Relaxed structures: Nb2W3Mo2

One point defect at a time was put into Nb2W3Mo2: W-on-Mo antisite (next to 4 Nb and 4 W); W vacancy (next to 4 Mo, 4 Nb and 6 W). The perfect cell has 28 atoms. Its lattice was held, and the atoms relaxed.

Nb2W3Mo2 (R3m), relaxed in PBEsol (GPAW):
{"group": "R3m", "cell": {"a": 4.482, "c": 19.333}, "sites": [["Mo", "3a", 0, 0, 0.0001], ["Mo", "3a", 0, 0, 0.5695], ["Nb", "3a", 0, 0, 0.2855], ["Nb", "3a", 0, 0, 0.714], ["W", "3a", 0, 0, 0.1417], ["W", "3a", 0, 0, 0.4309], ["W", "3a", 0, 0, 0.8583]]}

A neutral W-on-Mo antisite (next to 4 Nb and 4 W) in Nb2W3Mo2 (R3m), 28-atom cell, relaxed in PBEsol (GPAW):
{"group": "R3m", "cell": {"a": 8.963, "c": 19.333}, "sites": [["Mo", "3a", 0, 0, 0.9998], ["Mo", "9b", 0.0004, 0.5002, 0.9999], ["Mo", "9b", 0.1667, 0.3334, 0.7639], ["Nb", "3a", 0, 0, 0.2858], ["Nb", "3a", 0, 0, 0.7145], ["Nb", "9b", 0, 0.5, 0.286], ["Nb", "9b", 0.0007, 0.5004, 0.7144], ["W", "3a", 0, 0, 0.1417], ["W", "3a", 0, 0, 0.4307], ["W", "3a", 0, 0, 0.5694], ["W", "3a", 0, 0, 0.8583], ["W", "9b", 0, 0.5, 0.569], ["W", "9b", 0.1668, 0.3335, 0.1916], ["W", "9b", 0.1668, 0.3336, 0.4751]]}

A neutral W vacancy (next to 4 Mo, 4 Nb and 6 W) in Nb2W3Mo2 (R3m), 28-atom cell, relaxed in PBEsol (GPAW):
{"group": "R3m", "cell": {"a": 8.963, "c": 19.333}, "sites": [["Mo", "3a", 0, 0, 0.4996], ["Mo", "3a", 0, 0, 0.9345], ["Mo", "9b", 0.0018, 0.5009, 0.93], ["Mo", "9b", 0.003, 0.5015, 0.5], ["Nb", "3a", 0, 0, 0.2146], ["Nb", "3a", 0, 0, 0.7865], ["Nb", "9b", 0.0013, 0.5007, 0.2144], ["Nb", "9b", 0.0112, 0.5056, 0.7844], ["W", "3a", 0, 0, 0.3599], ["W", "3a", 0, 0, 0.642], ["W", "9b", 0, 0.5, 0.3585], ["W", "9b", 0.0009, 0.5004, 0.0689], ["W", "9b", 0.0012, 0.5006, 0.6417]]}
